Crystal record: Hf3Ti2WN6 (Pm)

Hf3Ti2WN6 was built from Hf3Ti2MoN6 (Pm; itself made from TiN by substitution) by replacing Mo by W.

Structure relaxed by PBEsol in the program VASP. Relaxed separately: the machine-learned potential PET-OMat-S.

Computing times, on virtual CPUs of a shared Intel Xeon server
Method | k-points | One run
PBEsol (VASP) | 6×10×4 | 2.5 min on 4 CPUs
r2SCAN (VASP) | 6×10×4 | 2.7 min on 8 CPUs
HSEsol (VASP) | 3×6×3 | 23 min on 16 CPUs
PET-OMat-S | n/a | under 1 s on 1 CPU
One run is the wall time to compute the 12-atom cell from scratch, at fixed geometry with those k-points, plus any analysis of its bands, orbitals and charges, which differs between methods.

The density of states is a broadened average over interpolated bands, and can be 20% or more from the value at the Fermi level itself.

The crystal is monoclinic (Pm). Its primitive cell in extended XYZ format, in Å:
12
Lattice="-0.0214 5.3788 0 0 0 3.1012 7.5234 -0.011 0" pbc="T T T"
N 1.151 3.538 0
N 3.737 -0.002 0
N 6.288 1.849 0
N 1.284 0.941 1.551
N 3.711 2.685 1.551
N 6.343 4.453 1.551
Ti 2.495 1.775 0
Ti 0.045 2.542 1.551
W 7.512 0.083 0
Hf 5.036 3.586 0
Hf 2.388 4.475 1.551
Hf 5.043 0.905 1.551

Method | Formation energy (eV/atom) | Volume per atom (Å³) | Bulk modulus (GPa) | Density of states within 0.4 eV of E_F (states/eV per atom)
PBEsol | −1.655 | 10.46 | n/a | 0.37
PET-OMat-S | −1.493 | 10.78 | 266 | n/a

It has no band gap in PBEsol, and the states at the Fermi level are mainly Ti d and Hf d.

At 0 K, PET-OMat-S finds it unstable, with imaginary vibration in a supercell of 48 atoms (down to 105i cm⁻¹).